Relaxed structures: Fe5Sn

In Fe5Sn, a fraction x of the Sn atoms was replaced by Pb. Every composition used one cell of 12 atoms with 2 of these sites, and the atoms and the lattice relaxed.

Fe5Sn (P2/m), spin-polarized, relaxed in PBEsol (VASP):
{"group": "P2/m", "cell": {"a": 4.056, "b": 4.056, "c": 4.909, "beta": 114.38}, "sites": [["Fe", "1a", 0, 0, 0], ["Fe", "2m", 0.3212, 0, 0.6426], ["Fe", "2n", 0.1774, 0.5, 0.3547], ["Sn", "1e", 0.5, 0.5, 0]]}

Fe5Pb (P2/m), spin-polarized, relaxed in PBEsol (VASP):
{"group": "P2/m", "cell": {"a": 4.117, "b": 4.11, "c": 5.0, "beta": 114.29}, "sites": [["Fe", "1a", 0, 0, 0], ["Fe", "2m", 0.3181, 0, 0.6364], ["Fe", "2n", 0.1789, 0.5, 0.3577], ["Pb", "1e", 0.5, 0.5, 0]]}
